Orthorhombic NaCoTiO4 from first principles

The starting structure is that of NaFeTiO4 (Pnma), with Fe replaced by Co.

Method
VASP relaxed the atoms and the lattice in PBE+U, with PBE PAW potentials (O, Na_pv, Ti_pv, Co), a 520 eV cutoff, Gaussian smearing of 0.05 eV, U = 3.32 eV on Co d and 3×8×2 k-points along the computed cell's own vectors. r2SCAN was run once at that geometry, with no U, from the same starting spins. The spins are collinear and spin–orbit coupling is left out, so no moment has an orbital part. An atom's moment is the part within a sphere round it, so the atoms' moments needn't add up to the cell's.

Computing times, on virtual CPUs of a shared Intel Xeon server
Method | k-points | Work | Runs | Total CPU time
PBE+U (VASP) | 3×8×2 | 1 cell of 28 atoms, relaxed | 18 | 12 h
r2SCAN (VASP) | 3×8×2 | 1 cell of 28 atoms, fixed geometry | 1 | 83 min
A total includes any relaxation, mostly from another method's geometry, and further runs for band edges, spin states, other properties or references, whose cells and meshes can differ.

The PBE+U formation energy is against the pure elements, each relaxed by the same method but with no U on Co. It includes the fitted corrections of Wang et al. (2021) that the Materials Project uses: −0.687 eV for each O and −1.638 eV for each Co. In a test on known compounds, such values lay typically 0.05 eV per atom from measured enthalpies, and over 0.18 in one case of ten. It doesn't show whether the crystal is stable against other compounds.

Results
Net spin moment of the 28-atom cell: PBE+U gives 0.00 μB, r2SCAN gives 0.00 μB
Formation energy: PBE+U gives −2.405 eV/atom
Volume: PBE+U gives 10.53 Å³ per atom

In PBE+U the state given has no atom with a moment of 0.1 μB or more, and a gap at the computed k-points. Its spins started with sizes of 0.6 μB on Ti and 0.6 μB on Co. The crystal was first relaxed from a start with parallel spins, and two other patterns of signs were then tried at that geometry. Both ended with much the same moments as the first. An order that wasn't tried may lie lower. The same was done from high starting moments on Co, which ended 27 meV per atom higher, with up to 3.0 μB on Co. The relaxation kept the symmetry of the atoms and their starting spins. Any distortions of under 0.02 Å were then averaged out.

Structure
The crystal is orthorhombic (Pnma). Its 28-atom cell in POSCAR format:
NaCoTiO4
1.0
8.9278 0 0
0 2.9118 0
0 0 11.3406
O Na Ti Co
16 4 4 4
Direct
0.608 0.75 0.3183
0.3943 0.75 0.9017
0.6138 0.25 0.5373
0.1057 0.25 0.4017
0.3478 0.25 0.2701
0.6522 0.75 0.7299
0.108 0.75 0.1817
0.892 0.25 0.8183
0.8862 0.75 0.0373
0.392 0.25 0.6817
0.1138 0.25 0.9627
0.6057 0.25 0.0983
0.3862 0.75 0.4627
0.8478 0.25 0.2299
0.8943 0.75 0.5983
0.1522 0.75 0.7701
0.8737 0.75 0.3985
0.6263 0.25 0.8985
0.1263 0.25 0.6015
0.3737 0.75 0.1015
0.2091 0.75 0.3266
0.2909 0.25 0.8266
0.7909 0.25 0.6734
0.7091 0.75 0.1734
0.5028 0.75 0.6087
0.9972 0.25 0.1087
0.0028 0.75 0.8913
0.4972 0.25 0.3913

Spin moments in μB, in the same order of atoms:
PBE+U: 0.00 0.00 0.00 0.00 0.00 0.00 0.00 0.00 0.00 0.00 0.00 0.00 0.00 0.00 0.00 0.00 0.00 0.00 0.00 0.00 0.00 0.00 0.00 0.00 0.00 0.00 0.00 0.00
r2SCAN: 0.00 0.00 0.00 0.00 0.00 0.00 0.00 0.00 0.00 0.00 0.00 0.00 0.00 0.00 0.00 0.00 0.00 0.00 0.00 0.00 0.00 0.00 0.00 0.00 0.00 0.00 0.00 0.00